Relaxed structures: Zr2PdS6

In Zr2PdS6, a fraction x of the Zr atoms was replaced by Hf. Every composition used one cell of 9 atoms with 2 of these sites, and the atoms and the lattice relaxed.

Zr2PdS6 (P-1), relaxed in PBEsol (VASP):
{"group": "P-1", "cell": {"a": 3.444, "b": 5.669, "c": 9.887, "alpha": 101.83, "beta": 96.45, "gamma": 106.17}, "sites": [["Pd", "1a", 0, 0, 0], ["S", "2i", 0.0326, 0.8218, 0.4567], ["S", "2i", 0.1263, 0.3276, 0.8896], ["S", "2i", 0.1819, 0.2546, 0.232], ["Zr", "2i", 0.4512, 0.0712, 0.7292]]}

Hf2PdS6 (P-1), relaxed in PBEsol (VASP):
{"group": "P-1", "cell": {"a": 3.393, "b": 5.901, "c": 9.787, "alpha": 101.61, "beta": 97.04, "gamma": 105.05}, "sites": [["Hf", "2i", 0.4404, 0.0609, 0.7302], ["Pd", "1a", 0, 0, 0], ["S", "2i", 0.0412, 0.8307, 0.4553], ["S", "2i", 0.1167, 0.3154, 0.8873], ["S", "2i", 0.1803, 0.247, 0.2326]]}
